Computed properties of Nb2TaRh (P4/mmm)

Nb2TaRh was derived from Ti2TaRh (P4/mmm) by replacing Ti by Nb.

Method
Our DFT code relaxed the cell in r2SCAN, with our DFT code's soft PAW datasets, plane waves to 500 eV, Gaussian smearing of 0.1 eV. A copy was also relaxed with the hybrid HSE06 (our DFT code).

Computing times, on virtual CPUs of a shared AMD EPYC server
Method | k-points | One run
r2SCAN (our DFT code) | 12×12×6 | 44 s on 1 CPU
r2SCAN (VASP) | 12×12×6 | not given
MS1 (VASP) | 12×12×6 | not given
LAK (VASP) | 12×12×6 | not given
HSE06 (our DFT code) | 10×10×5 | 33 s on 4 CPUs
PBEsol+DMFT (w2dynamics) | 16×16×8 | not given
One run is the wall time to compute the 4-atom cell from scratch, at fixed geometry with those k-points, plus any analysis of its bands, orbitals and charges, which differs between methods. DMFT's k-points and times are for primitive cells, which can have fewer atoms, and one run covers its bands and all the iterations of its loop.

The plasma energy is the unscreened one, from the bands' slopes on the Fermi surface, which was sampled on a fine grid of its own, and not on the k-mesh. It is not the plasmon's energy, which is shifted by transitions between bands. Among metals that have been measured, Drude fits to optical data mostly come within 10% of such values for simple and noble metals. They are up to about 40% lower for transition metals and their compounds, and lower still for strongly correlated ones. The mean over directions is a root mean square. Spin-orbit coupling can matter with Ta: in tests on metals with 5d elements, it lowered the plasma energy by 5% typically and 17% at most. The product ρλ of resistivity and mean free path follows from the Fermi surface alone, which was sampled on a fine grid of its own, and not on the k-mesh. It assumes one mean free path λ for all electrons, and gives neither ρ nor λ by itself. The smaller it is, the less resistivity a thin film's or wire's surfaces add. As a guide to real films it is rough: among metals that have been measured, fits to resistivity against thickness match it for some, and are larger for most, at times tenfold. The mean over directions is a harmonic one. Spin-orbit coupling can matter with Ta: in tests on W and Pt, it raised ρλ by 10 to 25%. HSE06 tends to make a metal's bands too wide and its moments too large, so a GGA is often nearer to measurement.

Properties
Property | r2SCAN | HSE06
Formation energy (eV/atom) | −0.241 | −0.297
Volume per atom (Å³) | 16.95 | 16.78
Drude plasma energy (mean over directions), in eV | 5.27 | n/a
Resistivity times mean free path, ρλ (mean over directions), in 10⁻¹⁶ Ω m² | 8.71 | n/a

It has no band gap in r2SCAN. It has none in HSE06 either. Dynamical mean-field theory (PBEsol+DMFT in w2dynamics; U = 3 eV and J = 0.48 eV on Nb d; U = 4.5 eV and J = 0.67 eV on Rh d) describes the paramagnet at 600 K. Such results depend on U and J. The paramagnet is a Fermi liquid. It has a mass enhancement of 1.1 and no large unscreened d moment.

Stability
At 0 K, PBEsol in our DFT code finds an imaginary vibration in a supercell of 400 atoms, which may only come from too few k-points, though HSE06 finds no imaginary vibration at the zone centre.

Structure
The crystal is tetragonal (P4/mmm). Its primitive cell in JSON:
{"lattice_angstrom": [[3.2549, 0.0, 0.0], [0.0, 3.2549, 0.0], [0.0, 0.0, 6.4003]], "species": ["Nb", "Nb", "Rh", "Ta"], "fractional": [[0.0, 0.0, 0.2537], [0.0, 0.0, 0.7463], [0.5, 0.5, 0.5], [0.5, 0.5, 0.0]]}